Computed properties of ZnHg3V4O14 (C2)

This crystal was built from Zn2V2O7 (C2/m) by replacing 75% of the Zn by Hg in an ordered pattern.

The geometry is from r2SCAN (VASP, 520 eV cutoff) under symmetry constraints. Single-point runs followed with the hybrid HSE06 (VASP) and WC (GPAW). Values from PBEsol (VASP) follow a separate relaxation.

Computing times, on virtual CPUs of a shared Intel Xeon server
Method | k-points | One run
r2SCAN (VASP) | 3×3×3 | not given
PBEsol (VASP) | 3×3×3 | not given
WC (GPAW) | 3×3×3 | 7.9 min on 4 CPUs
HSE06 (VASP) | 2×2×2 | not given
One run is the wall time to compute the 22-atom cell from scratch, at fixed geometry with those k-points, plus any analysis of its bands, orbitals and charges, which differs between methods.

A machine-learned potential finds that this structure, once disturbed, distorts and gains at least 5 meV per atom. Spin-orbit coupling is left out of the properties listed below, though the crystal holds Hg. Optical values are for the mean permittivity over polarisations, from direct transitions, broadened by 0.1 eV or more, and lack excitons, local fields and phonons. They have a k-mesh of their own (4×4×4), which can leave them a few per cent off. For HSE06 they come from the transitions of r2SCAN, all moved by the difference between the direct gaps, which can jump by a few tenths of an eV where that gap changes its k-point or its bands. The onset of absorption is not the band gap. In tests on known crystals, it was typically 23% too low in PBEsol and 8% too low in r2SCAN, but 9% too high with the hybrid HSE06. In tests on transparent crystals, the index at 589 nm was typically 11% too high in PBEsol and 6% too high in r2SCAN, and 3 or 4% off with the hybrid HSE06.

Monoclinic, C2 (No. 5), with a = 10.638 Å, b = 8.997 Å, c = 7.193 Å, β = 115.9°
O 4c (0.2342, 0.959, 0.224), 4c (0.1472, 0.515, 0.047), 4c (0.3593, 0.497, 0.472), 4c (0.1011, 0.144, 0.881), 4c (0.3685, 0.169, 0.546), 4c (0.0957, 0.367, 0.370), 4c (0.3954, 0.334, 0.169)
V 4c (0.3024, 0.489, 0.036), 4c (0.2897, 0.002, 0.491)
Zn 2b (0, 0.817, 1/2)
Hg 2a (0, 0.315, 0), 2b (0, 0.199, 1/2), 2a (0, 0.716, 0)

V has 4 O at 1.68 to 1.79 Å; Zn has 6 O at 2.06 to 2.15 Å.

Property | r2SCAN | HSE06 | PBEsol | WC
Band gap (eV) | 2.10 | 3.15 | 1.73 | 1.79
Formation energy (eV/atom) | −1.890 | n/a | −1.757 | n/a
Volume per atom (Å³) | 14.08 | n/a | 13.95 | n/a
Onset of strong absorption (10 per μm), in eV | 2.98 | 3.73 | 2.58 | n/a
Reflectance at 589 nm (%) | 19.5 | 14.9 | 23.9 | n/a
Refractive index at 589 nm | 2.58 | 2.26 | 2.90 | n/a

In r2SCAN the gap is indirect; the valence edge is mainly O p and Hg d; the conduction edge is mainly V d.